Relaxed structures: Ba2Cu2In

In Ba2Cu2In, every Ba atom was replaced by Ca, Sr, La or Eu. Each began in the structure of Ba2Cu2In, and the atoms and the lattice relaxed within its symmetry.

Ba2Cu2In (Immm), relaxed in PBEsol (our DFT code) (doubtful):
{"group": "Immm", "cell": {"a": 4.608, "b": 5.902, "c": 9.794}, "sites": [["Ba", "4i", 0, 0, 0.2981], ["Cu", "4g", 0, 0.2797, 0], ["In", "2b", 0, 0.5, 0.5]]}

Ba2Cu2In (Immm), relaxed in HSE12s (our DFT code) (doubtful: this method may have relaxed the cell to another structure than the given one):
{"group": "Immm", "cell": {"a": 4.775, "b": 6.405, "c": 10.1}, "sites": [["Ba", "4i", 0, 0, 0.3103], ["Cu", "4g", 0, 0.2065, 0], ["In", "2b", 0, 0.5, 0.5]]}

Ba2Cu2In (Immm), relaxed in rev-vdW-DF2 (CP2K):
{"group": "Immm", "cell": {"a": 4.713, "b": 6.197, "c": 9.825}, "sites": [["Ba", "4i", 0, 0, 0.2965], ["Cu", "4g", 0, 0.2889, 0], ["In", "2b", 0, 0.5, 0.5]]}

Ca2Cu2In (Immm), relaxed in PBEsol (our DFT code):
{"group": "Immm", "cell": {"a": 4.338, "b": 5.664, "c": 8.802}, "sites": [["Ca", "4i", 0, 0, 0.2979], ["Cu", "4g", 0, 0.2835, 0], ["In", "2b", 0, 0.5, 0.5]]}

Ca2Cu2In (Immm), relaxed in HSE12s (our DFT code):
{"group": "Immm", "cell": {"a": 4.457, "b": 5.834, "c": 8.992}, "sites": [["Ca", "4i", 0, 0, 0.298], ["Cu", "4g", 0, 0.2784, 0], ["In", "2b", 0, 0.5, 0.5]]}

Sr2Cu2In (Immm), relaxed in PBEsol (our DFT code):
{"group": "Immm", "cell": {"a": 4.398, "b": 5.932, "c": 9.409}, "sites": [["Cu", "4g", 0, 0.2855, 0], ["In", "2b", 0, 0.5, 0.5], ["Sr", "4i", 0, 0, 0.2984]]}

Sr2Cu2In (Immm), relaxed in HSE12s (our DFT code):
{"group": "Immm", "cell": {"a": 4.584, "b": 6.068, "c": 9.579}, "sites": [["Cu", "4g", 0, 0.2753, 0], ["In", "2b", 0, 0.5, 0.5], ["Sr", "4i", 0, 0, 0.2986]]}

Sr2Cu2In (Immm), relaxed in HSE06 (our DFT code):
{"group": "Immm", "cell": {"a": 4.549, "b": 6.05, "c": 9.583}, "sites": [["Cu", "4g", 0, 0.2774, 0], ["In", "2b", 0, 0.5, 0.5], ["Sr", "4i", 0, 0, 0.2988]]}

Sr2Cu2In (Immm), relaxed in rev-vdW-DF2 (CP2K):
{"group": "Immm", "cell": {"a": 4.465, "b": 6.105, "c": 9.423}, "sites": [["Cu", "4g", 0, 0.289, 0], ["In", "2b", 0, 0.5, 0.5], ["Sr", "4i", 0, 0, 0.297]]}

La2Cu2In (Immm), relaxed in r2SCAN (our DFT code):
{"group": "Immm", "cell": {"a": 4.593, "b": 6.055, "c": 8.587}, "sites": [["Cu", "4g", 0, 0.2935, 0], ["In", "2b", 0, 0.5, 0.5], ["La", "4i", 0, 0, 0.2945]]}

La2Cu2In (Immm), relaxed in HSE12s (our DFT code):
{"group": "Immm", "cell": {"a": 4.659, "b": 6.126, "c": 8.617}, "sites": [["Cu", "4g", 0, 0.29, 0], ["In", "2b", 0, 0.5, 0.5], ["La", "4i", 0, 0, 0.293]]}

La2Cu2In (Immm), relaxed in HSE06 (our DFT code):
{"group": "Immm", "cell": {"a": 4.647, "b": 6.107, "c": 8.557}, "sites": [["Cu", "4g", 0, 0.2913, 0], ["In", "2b", 0, 0.5, 0.5], ["La", "4i", 0, 0, 0.2934]]}

Eu2Cu2In (Immm), spin-polarized, relaxed in r2SCAN (our DFT code):
{"group": "Immm", "cell": {"a": 4.455, "b": 5.816, "c": 9.026}, "sites": [["Cu", "4g", 0, 0.2864, 0], ["Eu", "4i", 0, 0, 0.296], ["In", "2b", 0, 0.5, 0.5]]}

Eu2Cu2In (Immm), spin-polarized, relaxed in HSE12s (our DFT code):
{"group": "Immm", "cell": {"a": 4.616, "b": 5.972, "c": 9.37}, "sites": [["Cu", "4g", 0, 0.2771, 0], ["Eu", "4i", 0, 0, 0.2975], ["In", "2b", 0, 0.5, 0.5]]}

Eu2Cu2In (Immm), spin-polarized, relaxed in HSE06 (our DFT code):
{"group": "Immm", "cell": {"a": 4.576, "b": 5.928, "c": 9.267}, "sites": [["Cu", "4g", 0, 0.2795, 0], ["Eu", "4i", 0, 0, 0.2972], ["In", "2b", 0, 0.5, 0.5]]}

Ca2Cu2In (Immm), held on the lattice of Ba2Cu2In, relaxed in PBEsol (our DFT code):
{"group": "Immm", "cell": {"a": 4.608, "b": 5.904, "c": 9.791}, "sites": [["Ca", "4i", 0, 0, 0.3088], ["Cu", "4g", 0, 0.2829, 0], ["In", "2b", 0, 0.5, 0.5]]}

Ca2Cu2In (Immm), held on the lattice of Ba2Cu2In, relaxed in r2SCAN (our DFT code):
{"group": "Immm", "cell": {"a": 4.684, "b": 6.029, "c": 9.989}, "sites": [["Ca", "4i", 0, 0, 0.3109], ["Cu", "4g", 0, 0.2873, 0], ["In", "2b", 0, 0.5, 0.5]]}

Ca2Cu2In (Immm), held on the lattice of Ba2Cu2In, relaxed in HSE12s (our DFT code):
{"group": "Immm", "cell": {"a": 4.775, "b": 6.401, "c": 10.102}, "sites": [["Ca", "4i", 0, 0, 0.3059], ["Cu", "4g", 0, 0.2854, 0], ["In", "2b", 0, 0.5, 0.5]]}

Ca2Cu2In (Immm), held on the lattice of Ba2Cu2In, relaxed in HSE06 (our DFT code):
{"group": "Immm", "cell": {"a": 4.758, "b": 6.374, "c": 10.073}, "sites": [["Ca", "4i", 0, 0, 0.3071], ["Cu", "4g", 0, 0.2909, 0], ["In", "2b", 0, 0.5, 0.5]]}
